Magnetic moments of Na2MnP2O8 (P4bm)

The starting structure is that of Na2VP2O8 (P4bm), with V replaced by Mn.

VASP relaxed the atoms and the lattice in PBE+U, with PBE PAW potentials (O, Na_pv, P, Mn_pv), a 520 eV cutoff, Gaussian smearing of 0.05 eV, U = 3.9 eV on Mn d and 3×3×5 k-points along the computed cell's own vectors. r2SCAN was run once at that geometry, with no U, from the same starting spins. The spins are collinear and spin–orbit coupling is left out, so no moment has an orbital part. An atom's moment is the part within a sphere round it, so the atoms' moments needn't add up to the cell's. In a test, such moments on V to Ni lay typically 0.2 to 0.4 μB from measured ordered moments. In a test, a search of spin orders like the one below ended with antiparallel spins for three in four known antiferromagnets, and with parallel ones for seven in eight ferromagnets.

Computing times, on virtual CPUs of a shared Intel Xeon server
Method | k-points | Work | Runs | Total CPU time
PBE+U (VASP) | 3×3×5 | 1 cell of 26 atoms, relaxed | 4 | 39 min
r2SCAN (VASP) | 3×3×5 | 1 cell of 26 atoms, fixed geometry | 1 | 35 min
A total includes any relaxation, mostly from another method's geometry, and further runs for band edges, spin states, other properties or references, whose cells and meshes can differ.

The PBE+U formation energy is against the pure elements, each relaxed by the same method but with no U on Mn. It includes the fitted corrections of Wang et al. (2021) that the Materials Project uses: −0.687 eV for each O and −1.668 eV for each Mn. In a test on known compounds, such values lay typically 0.05 eV per atom from measured enthalpies, and over 0.18 in one case of ten. It doesn't show whether the crystal is stable against other compounds.

Property | Method and value
Net spin moment of the 26-atom cell | PBE+U gives 6.00 μB, r2SCAN gives 6.00 μB
Formation energy | PBE+U gives −2.354 eV/atom
Volume | PBE+U gives 13.18 Å³ per atom

In PBE+U the state given has parallel spins, and a gap at the computed k-points. Its spins started with sizes of 5 μB on Mn. The crystal was first relaxed from a start with parallel spins, and one other pattern of signs was then tried at that geometry. The first state is the one given. The other had antiparallel spins that cancel, and lay within 1 meV per atom of Mn of it, above or below. So small a difference leaves the true order open. The relaxation kept the symmetry of the atoms and their starting spins. Any distortions of under 0.02 Å were then averaged out.

The crystal is tetragonal (P4bm). Its 26-atom cell in JSON:
{"lattice_angstrom": [[8.2578, 0.0, 0.0], [0.0, 8.2578, 0.0], [0.0, 0.0, 5.0239]], "species": ["O", "O", "O", "O", "O", "O", "O", "O", "O", "O", "O", "O", "O", "O", "O", "O", "Na", "Na", "Na", "Na", "P", "P", "P", "P", "Mn", "Mn"], "fractional": [[0.5, 0.0, 0.8627], [0.0, 0.5, 0.8627], [0.2115, 0.0792, 0.8439], [0.7885, 0.9208, 0.8439], [0.9208, 0.2115, 0.8439], [0.0792, 0.7885, 0.8439], [0.4208, 0.2885, 0.8439], [0.2885, 0.5792, 0.8439], [0.7115, 0.4208, 0.8439], [0.5792, 0.7115, 0.8439], [0.5, 0.5, 0.2673], [0.0, 0.0, 0.2673], [0.1284, 0.6284, 0.2824], [0.6284, 0.8716, 0.2824], [0.3716, 0.1284, 0.2824], [0.8716, 0.3716, 0.2824], [0.1782, 0.3218, 0.4976], [0.3218, 0.8218, 0.4976], [0.8218, 0.6782, 0.4976], [0.6782, 0.1782, 0.4976], [0.8701, 0.3701, 0.9845], [0.3701, 0.1299, 0.9845], [0.6299, 0.8701, 0.9845], [0.1299, 0.6299, 0.9845], [0.5, 0.5, 0.9326], [0.0, 0.0, 0.9326]]}

Spin moments in μB, in the same order of atoms:
PBE+U: 0.00 0.00 −0.02 −0.02 −0.02 −0.02 −0.02 −0.02 −0.02 −0.02 0.16 0.16 0.00 0.00 0.00 0.00 0.00 0.00 0.00 0.00 0.01 0.01 0.01 0.01 2.76 2.76
r2SCAN: 0.00 0.00 0.00 0.00 0.00 0.00 0.00 0.00 0.00 0.00 0.30 0.30 0.00 0.00 0.00 0.00 0.00 0.00 0.00 0.00 0.01 0.01 0.01 0.01 2.53 2.53